Relaxed structures: CsK2Na2H5

In CsK2Na2H5, every Na atom was replaced by Rb, Ag or Tl. Each began in the structure of CsK2Na2H5, and the atoms and the lattice relaxed within its symmetry.

CsK2Na2H5 (C2/m), relaxed in PBEsol (our DFT code):
{"group": "C2/m", "cell": {"a": 12.726, "b": 3.688, "c": 9.983, "beta": 115.65}, "sites": [["Cs", "2a", 0, 0, 0], ["H", "2c", 0, 0, 0.5], ["H", "4i", 0.0978, 0.5, 0.8414], ["H", "4i", 0.2203, 0, 0.3065], ["K", "4i", 0.1052, 0.5, 0.4061], ["Na", "4i", 0.1702, 0, 0.756]]}

CsK2Na2H5 (C2/m), relaxed in HSE06 (our DFT code):
{"group": "C2/m", "cell": {"a": 12.828, "b": 3.726, "c": 10.212, "beta": 114.38}, "sites": [["Cs", "2a", 0, 0, 0], ["H", "2c", 0, 0, 0.5], ["H", "4i", 0.0917, 0.5, 0.8323], ["H", "4i", 0.2235, 0, 0.3093], ["K", "4i", 0.1069, 0.5, 0.4061], ["Na", "4i", 0.1633, 0, 0.7453]]}

CsK2Na2H5 (C2/m), relaxed in LDA (CP2K):
{"group": "C2/m", "cell": {"a": 12.567, "b": 3.598, "c": 9.333, "beta": 118.34}, "sites": [["Cs", "2a", 0, 0, 0], ["H", "2c", 0, 0, 0.5], ["H", "4i", 0.1191, 0.5, 0.8641], ["H", "4i", 0.2179, 0, 0.3113], ["K", "4i", 0.1022, 0.5, 0.4077], ["Na", "4i", 0.1865, 0, 0.7861]]}

CsRb2K2H5 (C2/m), relaxed in r2SCAN (our DFT code):
{"group": "C2/m", "cell": {"a": 13.876, "b": 4.204, "c": 10.388, "beta": 119.65}, "sites": [["Cs", "2a", 0, 0, 0], ["H", "2c", 0, 0, 0.5], ["H", "4i", 0.1022, 0.5, 0.8845], ["H", "4i", 0.2015, 0, 0.3195], ["K", "4i", 0.1011, 0.5, 0.4063], ["Rb", "4i", 0.2003, 0, 0.7922]]}

CsRb2K2H5 (C2/m), relaxed in HSE06 (our DFT code):
{"group": "C2/m", "cell": {"a": 13.946, "b": 4.22, "c": 10.405, "beta": 119.6}, "sites": [["Cs", "2a", 0, 0, 0], ["H", "2c", 0, 0, 0.5], ["H", "4i", 0.1014, 0.5, 0.8851], ["H", "4i", 0.2021, 0, 0.3185], ["K", "4i", 0.102, 0.5, 0.4065], ["Rb", "4i", 0.1983, 0, 0.7917]]}

CsRb2K2H5 (C2/m), relaxed in LDA (CP2K):
{"group": "C2/m", "cell": {"a": 13.115, "b": 4.007, "c": 9.909, "beta": 119.75}, "sites": [["Cs", "2a", 0, 0, 0], ["H", "2c", 0, 0, 0.5], ["H", "4i", 0.1054, 0.5, 0.877], ["H", "4i", 0.2001, 0, 0.3272], ["K", "4i", 0.0991, 0.5, 0.4065], ["Rb", "4i", 0.2028, 0, 0.7895]]}

CsK2Ag2H5 (C2/m), unstable to distortion according to a learned potential, relaxed in HSE06 (our DFT code):
{"group": "C2/m", "cell": {"a": 12.368, "b": 3.385, "c": 10.227, "beta": 112.1}, "sites": [["Ag", "4i", 0.138, 0, 0.7068], ["Cs", "2a", 0, 0, 0], ["H", "2c", 0, 0, 0.5], ["H", "4i", 0.0839, 0.5, 0.8044], ["H", "4i", 0.2473, 0.5, 0.6836], ["K", "4i", 0.1165, 0.5, 0.4011]]}

CsK2Tl2H5 (C2/m), unstable to distortion according to a learned potential, relaxed in r2SCAN (our DFT code):
{"group": "C2/m", "cell": {"a": 12.914, "b": 4.061, "c": 10.032, "beta": 119.12}, "sites": [["Cs", "2a", 0, 0, 0], ["H", "2c", 0, 0, 0.5], ["H", "4i", 0.1004, 0.5, 0.8413], ["H", "4i", 0.2004, 0, 0.3218], ["K", "4i", 0.1082, 0.5, 0.4112], ["Tl", "4i", 0.1811, 0, 0.7654]]}

CsK2Tl2H5 (C2/m), unstable to distortion according to a learned potential, relaxed in HSE06 (our DFT code):
{"group": "C2/m", "cell": {"a": 13.266, "b": 4.078, "c": 10.127, "beta": 118.95}, "sites": [["Cs", "2a", 0, 0, 0], ["H", "2c", 0, 0, 0.5], ["H", "4i", 0.0917, 0.5, 0.8347], ["H", "4i", 0.2014, 0, 0.3202], ["K", "4i", 0.112, 0.5, 0.4122], ["Tl", "4i", 0.1742, 0, 0.7632]]}

CsK2Ag2H5 (C2/m), held on the lattice of CsK2Na2H5, relaxed in PBEsol (our DFT code):
{"group": "C2/m", "cell": {"a": 12.726, "b": 3.688, "c": 9.982, "beta": 115.65}, "sites": [["Ag", "4i", 0.0223, 0, 0.6988], ["Cs", "2a", 0, 0, 0], ["H", "2c", 0, 0, 0.5], ["H", "4i", 0.0744, 0.5, 0.7632], ["H", "4i", 0.1273, 0, 0.3284], ["K", "4i", 0.1605, 0.5, 0.5578]]}

CsK2Ag2H5 (C2/m), held on the lattice of CsK2Na2H5, relaxed in r2SCAN (our DFT code):
{"group": "C2/m", "cell": {"a": 12.822, "b": 3.713, "c": 10.166, "beta": 115.21}, "sites": [["Ag", "4i", 0.0227, 0, 0.6985], ["Cs", "2a", 0, 0, 0], ["H", "2c", 0, 0, 0.5], ["H", "4i", 0.0775, 0.5, 0.7647], ["H", "4i", 0.1275, 0, 0.3276], ["K", "4i", 0.1591, 0.5, 0.5546]]}

CsK2Ag2H5 (C2/m), held on the lattice of CsK2Na2H5, relaxed in HSE06 (our DFT code):
{"group": "C2/m", "cell": {"a": 12.827, "b": 3.726, "c": 10.212, "beta": 114.4}, "sites": [["Ag", "4i", 0.0185, 0, 0.6966], ["Cs", "2a", 0, 0, 0], ["H", "2c", 0, 0, 0.5], ["H", "4i", 0.0758, 0.5, 0.7652], ["H", "4i", 0.1305, 0, 0.3253], ["K", "4i", 0.1591, 0.5, 0.5565]]}

CsK2Ag2H5 (C2/m), held on the lattice of CsK2Na2H5, relaxed in LDA (CP2K):
{"group": "C2/m", "cell": {"a": 12.67, "b": 3.61, "c": 9.201, "beta": 118.59}, "sites": [["Ag", "4i", 0.0362, 0, 0.7092], ["Cs", "2a", 0, 0, 0], ["H", "2c", 0, 0, 0.5], ["H", "4i", 0.0881, 0.5, 0.7828], ["H", "4i", 0.1216, 0, 0.3428], ["K", "4i", 0.1675, 0.5, 0.5675]]}
